Crystal record: Sn2Ge3Si3 (P3m1)

The starting structure is that of Ge (P6_3/mmc), with 3/8 of the Ge replaced by Si and 1/4 of the Ge replaced by Sn in one ordered arrangement.

How was it computed?
LDA: plane-wave DFT (GPAW), gave the structure
HSEsol: hybrid DFT (VASP), at the LDA geometry
MACE-MPA-0: machine-learned potential, relaxed for itself

Computing times, on virtual CPUs of a shared server
Method | k-points | One run
LDA (GPAW) | 10×10×3 | 2.6 min on 2 CPUs
r2SCAN (VASP) | 10×10×3 | not given
HSEsol (VASP) | 6×6×2 | not given
MACE-MPA-0 | n/a | under 1 s on 1 CPU
One run is the wall time to compute the 8-atom cell from scratch, at fixed geometry with those k-points, plus any analysis of its bands, orbitals and charges, which differs between methods.

Where are the atoms?
The crystal is trigonal (P3m1). Its primitive cell in POSCAR format:
Sn2Ge3Si3
1.0
2.0286 -3.5137 0
-4.0573 0 0
0 0 -13.3575
Si Ge Sn
3 3 2
Direct
0 0 0.407
0 0 0.086
0.3333 0.6667 0.8519
0 0 0.9071
0.3333 0.6667 0.6727
0.6667 0.3333 0.1403
0 0 0.5979
0.6667 0.3333 0.3372

What is known of its stability?
At 0 K, MACE-MPA-0 finds no imaginary vibration in a supercell of 32 atoms. In LDA it is unstable against its elements.

What does the calculation predict?
Band gap (eV): LDA gives 0.00, HSEsol gives 0.16
Formation energy (eV/atom): LDA gives 0.099, MACE-MPA-0 gives 0.101
Volume per atom (Å³): LDA gives 23.80, MACE-MPA-0 gives 24.96
Bulk modulus (GPa): MACE-MPA-0 gives 64

It has no band gap in LDA.